Relaxed structures: Pb3CdS2Se2

In Pb3CdS2Se2, every Cd atom was replaced by Zn or Hg. Each began in the structure of Pb3CdS2Se2, and the atoms and the lattice relaxed within its symmetry.

Pb3CdS2Se2 (R3m), relaxed in r2SCAN+SOC (our DFT code):
{"group": "R3m", "cell": {"a": 4.192, "c": 41.529}, "sites": [["Cd", "3a", 0, 0, 0.0052], ["Pb", "3a", 0, 0, 0.2549], ["Pb", "3a", 0, 0, 0.4985], ["Pb", "3a", 0, 0, 0.7482], ["S", "3a", 0, 0, 0.12], ["S", "3a", 0, 0, 0.3686], ["Se", "3a", 0, 0, 0.6308], ["Se", "3a", 0, 0, 0.8738]]}

Pb3CdS2Se2 (R3m), relaxed in HISS (our DFT code):
{"group": "R3m", "cell": {"a": 4.186, "c": 41.105}, "sites": [["Cd", "3a", 0, 0, 0.0037], ["Pb", "3a", 0, 0, 0.2539], ["Pb", "3a", 0, 0, 0.4976], ["Pb", "3a", 0, 0, 0.7472], ["S", "3a", 0, 0, 0.1212], ["S", "3a", 0, 0, 0.3701], ["Se", "3a", 0, 0, 0.6316], ["Se", "3a", 0, 0, 0.8748]]}

Pb3CdS2Se2 (R3m), relaxed in LDA (CP2K):
{"group": "R3m", "cell": {"a": 4.111, "c": 40.07}, "sites": [["Cd", "3a", 0, 0, 0.0034], ["Pb", "3a", 0, 0, 0.2533], ["Pb", "3a", 0, 0, 0.4972], ["Pb", "3a", 0, 0, 0.7473], ["S", "3a", 0, 0, 0.1216], ["S", "3a", 0, 0, 0.3708], ["Se", "3a", 0, 0, 0.6317], ["Se", "3a", 0, 0, 0.8748]]}

Pb3ZnS2Se2 (R3m), unstable to distortion according to a learned potential, relaxed in r2SCAN+SOC (our DFT code):
{"group": "R3m", "cell": {"a": 4.097, "c": 43.825}, "sites": [["Pb", "3a", 0, 0, 0.2592], ["Pb", "3a", 0, 0, 0.5072], ["Pb", "3a", 0, 0, 0.7492], ["S", "3a", 0, 0, 0.6261], ["S", "3a", 0, 0, 0.8739], ["Se", "3a", 0, 0, 0.1195], ["Se", "3a", 0, 0, 0.3583], ["Zn", "3a", 0, 0, 0.0064]]}

Pb3ZnS2Se2 (R3m), unstable to distortion according to a learned potential, relaxed in HISS (our DFT code):
{"group": "R3m", "cell": {"a": 4.098, "c": 43.268}, "sites": [["Pb", "3a", 0, 0, 0.2509], ["Pb", "3a", 0, 0, 0.4929], ["Pb", "3a", 0, 0, 0.7409], ["S", "3a", 0, 0, 0.1262], ["S", "3a", 0, 0, 0.3741], ["Se", "3a", 0, 0, 0.641], ["Se", "3a", 0, 0, 0.8804], ["Zn", "3a", 0, 0, 0.9936]]}

Pb3ZnS2Se2 (R3m), unstable to distortion according to a learned potential, relaxed in LDA (CP2K):
{"group": "R3m", "cell": {"a": 4.016, "c": 40.185}, "sites": [["Pb", "3a", 0, 0, 0.2567], ["Pb", "3a", 0, 0, 0.4984], ["Pb", "3a", 0, 0, 0.7463], ["S", "3a", 0, 0, 0.119], ["S", "3a", 0, 0, 0.365], ["Se", "3a", 0, 0, 0.634], ["Se", "3a", 0, 0, 0.8748], ["Zn", "3a", 0, 0, 0.0058]]}

Pb3HgS2Se2 (R3m), unstable to distortion according to a learned potential, relaxed in PBEsol (our DFT code):
{"group": "R3m", "cell": {"a": 4.182, "c": 40.448}, "sites": [["Hg", "3a", 0, 0, 0.0029], ["Pb", "3a", 0, 0, 0.2534], ["Pb", "3a", 0, 0, 0.4966], ["Pb", "3a", 0, 0, 0.7463], ["S", "3a", 0, 0, 0.1218], ["S", "3a", 0, 0, 0.3717], ["Se", "3a", 0, 0, 0.6321], ["Se", "3a", 0, 0, 0.8753]]}

Pb3HgS2Se2 (R3m), unstable to distortion according to a learned potential, relaxed in r2SCAN (our DFT code):
{"group": "R3m", "cell": {"a": 4.234, "c": 41.097}, "sites": [["Hg", "3a", 0, 0, 0.001], ["Pb", "3a", 0, 0, 0.2523], ["Pb", "3a", 0, 0, 0.4957], ["Pb", "3a", 0, 0, 0.7454], ["S", "3a", 0, 0, 0.1232], ["S", "3a", 0, 0, 0.3732], ["Se", "3a", 0, 0, 0.6328], ["Se", "3a", 0, 0, 0.8764]]}

Pb3HgS2Se2 (R3m), unstable to distortion according to a learned potential, relaxed in r2SCAN+SOC (our DFT code):
{"group": "R3m", "cell": {"a": 4.227, "c": 41.718}, "sites": [["Hg", "3a", 0, 0, 0.9981], ["Pb", "3a", 0, 0, 0.2508], ["Pb", "3a", 0, 0, 0.4942], ["Pb", "3a", 0, 0, 0.7438], ["S", "3a", 0, 0, 0.1251], ["S", "3a", 0, 0, 0.3748], ["Se", "3a", 0, 0, 0.6351], ["Se", "3a", 0, 0, 0.8781]]}

Pb3HgS2Se2 (R3m), unstable to distortion according to a learned potential, relaxed in HISS (our DFT code):
{"group": "R3m", "cell": {"a": 4.215, "c": 41.668}, "sites": [["Hg", "3a", 0, 0, 0.9975], ["Pb", "3a", 0, 0, 0.2506], ["Pb", "3a", 0, 0, 0.494], ["Pb", "3a", 0, 0, 0.7436], ["S", "3a", 0, 0, 0.1254], ["S", "3a", 0, 0, 0.3751], ["Se", "3a", 0, 0, 0.6354], ["Se", "3a", 0, 0, 0.8784]]}

Pb3HgS2Se2 (R3m), unstable to distortion according to a learned potential, relaxed in LDA (CP2K):
{"group": "R3m", "cell": {"a": 4.128, "c": 39.842}, "sites": [["Hg", "3a", 0, 0, 0.9964], ["Pb", "3a", 0, 0, 0.2528], ["Pb", "3a", 0, 0, 0.5029], ["Pb", "3a", 0, 0, 0.7466], ["S", "3a", 0, 0, 0.6286], ["S", "3a", 0, 0, 0.8785], ["Se", "3a", 0, 0, 0.1253], ["Se", "3a", 0, 0, 0.369]]}

Pb3ZnS2Se2 (R3m), held on the lattice of Pb3CdS2Se2, relaxed in HSE06 (our DFT code):
{"group": "R3m", "cell": {"a": 4.202, "c": 41.192}, "sites": [["Pb", "3a", 0, 0, 0.2583], ["Pb", "3a", 0, 0, 0.5062], ["Pb", "3a", 0, 0, 0.7478], ["S", "3a", 0, 0, 0.6277], ["S", "3a", 0, 0, 0.8754], ["Se", "3a", 0, 0, 0.1206], ["Se", "3a", 0, 0, 0.3602], ["Zn", "3a", 0, 0, 0.0037]]}

Pb3ZnS2Se2 (R3m), held on the lattice of Pb3CdS2Se2, relaxed in r2SCAN+SOC (our DFT code):
{"group": "R3m", "cell": {"a": 4.19, "c": 41.497}, "sites": [["Pb", "3a", 0, 0, 0.2517], ["Pb", "3a", 0, 0, 0.4934], ["Pb", "3a", 0, 0, 0.7414], ["S", "3a", 0, 0, 0.1251], ["S", "3a", 0, 0, 0.3729], ["Se", "3a", 0, 0, 0.6407], ["Se", "3a", 0, 0, 0.8797], ["Zn", "3a", 0, 0, 0.9951]]}

Pb3ZnS2Se2 (R3m), held on the lattice of Pb3CdS2Se2, relaxed in HISS (our DFT code):
{"group": "R3m", "cell": {"a": 4.187, "c": 41.078}, "sites": [["Pb", "3a", 0, 0, 0.2519], ["Pb", "3a", 0, 0, 0.4935], ["Pb", "3a", 0, 0, 0.7415], ["S", "3a", 0, 0, 0.1251], ["S", "3a", 0, 0, 0.373], ["Se", "3a", 0, 0, 0.6401], ["Se", "3a", 0, 0, 0.8797], ["Zn", "3a", 0, 0, 0.9953]]}

Pb3ZnS2Se2 (R3m), held on the lattice of Pb3CdS2Se2, relaxed in LDA (CP2K):
{"group": "R3m", "cell": {"a": 4.111, "c": 40.07}, "sites": [["Pb", "3a", 0, 0, 0.2529], ["Pb", "3a", 0, 0, 0.4946], ["Pb", "3a", 0, 0, 0.7428], ["S", "3a", 0, 0, 0.1234], ["S", "3a", 0, 0, 0.3709], ["Se", "3a", 0, 0, 0.6389], ["Se", "3a", 0, 0, 0.8783], ["Zn", "3a", 0, 0, 0.9983]]}
